Relaxed structures: AgZn

A uniaxial stress strained AgZn along [110]. Positive strain is tensile. The atoms and the rest of the lattice relaxed, so that the only stress is the imposed one.

AgZn (Pm-3m), +0.75% uniaxial strain along [110], relaxed in PBEsol (Quantum ESPRESSO) (doubtful: the k-mesh, or the interpolation on it, may be too coarse):
{"group": "Cmmm", "cell": {"a": 4.438, "b": 4.467, "c": 3.041}, "sites": [["Ag", "2a", 0, 0, 0], ["Zn", "2c", 0, 0.5, 0.5]]}

AgZn (Pm-3m), +1.5% uniaxial strain along [110], relaxed in PBEsol (Quantum ESPRESSO) (doubtful: the k-mesh, or the interpolation on it, may be too coarse):
{"group": "P4/mmm", "cell": {"a": 3.161, "c": 3.026}, "sites": [["Ag", "1a", 0, 0, 0], ["Zn", "1d", 0.5, 0.5, 0.5]]}

AgZn (Pm-3m), +2.25% uniaxial strain along [110], relaxed in PBEsol (Quantum ESPRESSO) (doubtful: the k-mesh, or the interpolation on it, may be too coarse):
{"group": "Cmmm", "cell": {"a": 4.471, "b": 4.504, "c": 3.012}, "sites": [["Ag", "2a", 0, 0, 0], ["Zn", "2c", 0, 0.5, 0.5]]}

AgZn (Pm-3m), +2.25% uniaxial strain along [110], other dimensions held, relaxed in PBEsol (Quantum ESPRESSO) (doubtful: the k-mesh, or the interpolation on it, may be too coarse):
{"group": "Cmmm", "cell": {"a": 4.405, "b": 4.504, "c": 3.115}, "sites": [["Ag", "2a", 0, 0, 0], ["Zn", "2c", 0, 0.5, 0.5]]}
